Relaxed structures: Mg2Cd2S3Se

In Mg2Cd2S3Se, one S atom in 12 (site 2 of 3) was replaced by Cl or I. All runs used one cell of 32 atoms, in which the atoms and the lattice relaxed.

Mg2Cd2S3Se (P3m1), relaxed in LDA (SIESTA):
{"group": "P3m1", "cell": {"a": 4.099, "c": 13.212}, "sites": [["Cd", "1c", "2/3", "1/3", 0.0109], ["Cd", "1c", "2/3", "1/3", 0.498], ["Mg", "1a", 0, 0, 0.2507], ["Mg", "1a", 0, 0, 0.7383], ["S", "1a", 0, 0, 0.4357], ["S", "1c", "2/3", "1/3", 0.1999], ["S", "1c", "2/3", "1/3", 0.6877], ["Se", "1a", 0, 0, 0.9329]]}

Cl substituting for S (site 2 of 3) in Mg2Cd2S3Se (P3m1), 1 in 12, relaxed in r2SCAN (our DFT code):
{"group": "P3m1", "cell": {"a": 8.323, "c": 13.574}, "sites": [["Cd", "1a", 0, 0, 0.5025], ["Cd", "1a", 0, 0, 0.9765], ["Cd", "3d", 0.5001, 0.0003, 0.4991], ["Cd", "3d", 0.5031, 0.0061, 0.0112], ["Cl", "1a", 0, 0, 0.2039], ["Mg", "1c", "2/3", "1/3", 0.2568], ["Mg", "1c", "2/3", "1/3", 0.7373], ["Mg", "3d", 0.1683, 0.3366, 0.7384], ["Mg", "3d", 0.1749, 0.3498, 0.2573], ["S", "1a", 0, 0, 0.6919], ["S", "1c", "2/3", "1/3", 0.4359], ["S", "3d", 0.1658, 0.3317, 0.4352], ["S", "3d", 0.5002, 0.0003, 0.6879], ["S", "3d", 0.5009, 0.0018, 0.2004], ["Se", "1c", "2/3", "1/3", 0.9297], ["Se", "3d", 0.1727, 0.3455, 0.9309]]}

Cl substituting for S (site 2 of 3) in Mg2Cd2S3Se (P3m1), 1 in 12, relaxed in PBEsol (our DFT code):
{"group": "P3m1", "cell": {"a": 8.293, "c": 13.444}, "sites": [["Cd", "1a", 0, 0, 0.5031], ["Cd", "1a", 0, 0, 0.9684], ["Cd", "3d", 0.0004, 0.5002, 0.4985], ["Cd", "3d", 0.504, 0.0079, 0.0123], ["Cl", "1a", 0, 0, 0.2009], ["Mg", "1c", "2/3", "1/3", 0.2575], ["Mg", "1c", "2/3", "1/3", 0.7357], ["Mg", "3d", 0.1686, 0.3371, 0.738], ["Mg", "3d", 0.1739, 0.3479, 0.2568], ["S", "1a", 0, 0, 0.6927], ["S", "1c", "2/3", "1/3", 0.4382], ["S", "3d", 0.1655, 0.3311, 0.4368], ["S", "3d", 0.5001, 0.0001, 0.6874], ["S", "3d", 0.5012, 0.0024, 0.2008], ["Se", "1c", "2/3", "1/3", 0.9301], ["Se", "3d", 0.1739, 0.3479, 0.9324]]}

Cl substituting for S (site 2 of 3) in Mg2Cd2S3Se (P3m1), 1 in 12, relaxed in LDA (SIESTA):
{"group": "P3m1", "cell": {"a": 8.255, "c": 13.315}, "sites": [["Cd", "1a", 0, 0, 0.5019], ["Cd", "1a", 0, 0, 0.9841], ["Cd", "3d", 0.0004, 0.5002, 0.4987], ["Cd", "3d", 0.5031, 0.0061, 0.0112], ["Cl", "1a", 0, 0, 0.1992], ["Mg", "1c", "2/3", "1/3", 0.2567], ["Mg", "1c", "2/3", "1/3", 0.735], ["Mg", "3d", 0.1679, 0.3359, 0.7373], ["Mg", "3d", 0.1742, 0.3484, 0.2556], ["S", "1a", 0, 0, 0.6911], ["S", "1c", "2/3", "1/3", 0.4387], ["S", "3d", 0.0001, 0.5, 0.6876], ["S", "3d", 0.1657, 0.3315, 0.437], ["S", "3d", 0.5015, 0.003, 0.2], ["Se", "1c", "2/3", "1/3", 0.93], ["Se", "3d", 0.1721, 0.3442, 0.9324]]}

I substituting for S (site 2 of 3) in Mg2Cd2S3Se (P3m1), 1 in 12, relaxed in r2SCAN (our DFT code):
{"group": "P3m1", "cell": {"a": 8.382, "c": 13.62}, "sites": [["Cd", "1a", 0, 0, 0.5045], ["Cd", "1a", 0, 0, 0.9464], ["Cd", "3d", 0.501, 0.0019, 0.5007], ["Cd", "3d", 0.503, 0.006, 0.0117], ["I", "1a", 0, 0, 0.1857], ["Mg", "1c", "2/3", "1/3", 0.258], ["Mg", "1c", "2/3", "1/3", 0.7394], ["Mg", "3d", 0.1695, 0.3391, 0.7375], ["Mg", "3d", 0.1849, 0.3698, 0.2636], ["S", "1a", 0, 0, 0.6958], ["S", "1c", "2/3", "1/3", 0.437], ["S", "3d", 0.1667, 0.3335, 0.4398], ["S", "3d", 0.5009, 0.0018, 0.6887], ["S", "3d", 0.5011, 0.0022, 0.2015], ["Se", "1c", "2/3", "1/3", 0.9318], ["Se", "3d", 0.1755, 0.351, 0.9289]]}

I substituting for S (site 2 of 3) in Mg2Cd2S3Se (P3m1), 1 in 12, relaxed in PBEsol (our DFT code):
{"group": "P3m1", "cell": {"a": 8.341, "c": 13.504}, "sites": [["Cd", "1a", 0, 0, 0.5044], ["Cd", "1a", 0, 0, 0.9481], ["Cd", "3d", 0.5009, 0.0018, 0.5004], ["Cd", "3d", 0.5031, 0.0062, 0.0117], ["I", "1a", 0, 0, 0.1845], ["Mg", "1c", "2/3", "1/3", 0.2578], ["Mg", "1c", "2/3", "1/3", 0.7386], ["Mg", "3d", 0.1693, 0.3387, 0.7368], ["Mg", "3d", 0.185, 0.37, 0.2637], ["S", "1a", 0, 0, 0.695], ["S", "1c", "2/3", "1/3", 0.4383], ["S", "3d", 0.1665, 0.333, 0.4414], ["S", "3d", 0.5009, 0.0019, 0.6882], ["S", "3d", 0.5015, 0.003, 0.2005], ["Se", "1c", "2/3", "1/3", 0.9324], ["Se", "3d", 0.1756, 0.3513, 0.9297]]}

I substituting for S (site 2 of 3) in Mg2Cd2S3Se (P3m1), 1 in 12, relaxed in LDA (SIESTA):
{"group": "P3m1", "cell": {"a": 8.301, "c": 13.39}, "sites": [["Cd", "1a", 0, 0, 0.5061], ["Cd", "1a", 0, 0, 0.9487], ["Cd", "3d", 0.5004, 0.0008, 0.5], ["Cd", "3d", 0.5038, 0.0076, 0.0121], ["I", "1a", 0, 0, 0.182], ["Mg", "1c", "2/3", "1/3", 0.2585], ["Mg", "1c", "2/3", "1/3", 0.7365], ["Mg", "3d", 0.1696, 0.3392, 0.7365], ["Mg", "3d", 0.1845, 0.369, 0.2632], ["S", "1a", 0, 0, 0.6966], ["S", "1c", "2/3", "1/3", 0.4397], ["S", "3d", 0.166, 0.332, 0.442], ["S", "3d", 0.5008, 0.0015, 0.6877], ["S", "3d", 0.5021, 0.0041, 0.2007], ["Se", "1c", "2/3", "1/3", 0.9309], ["Se", "3d", 0.1763, 0.3526, 0.93]]}
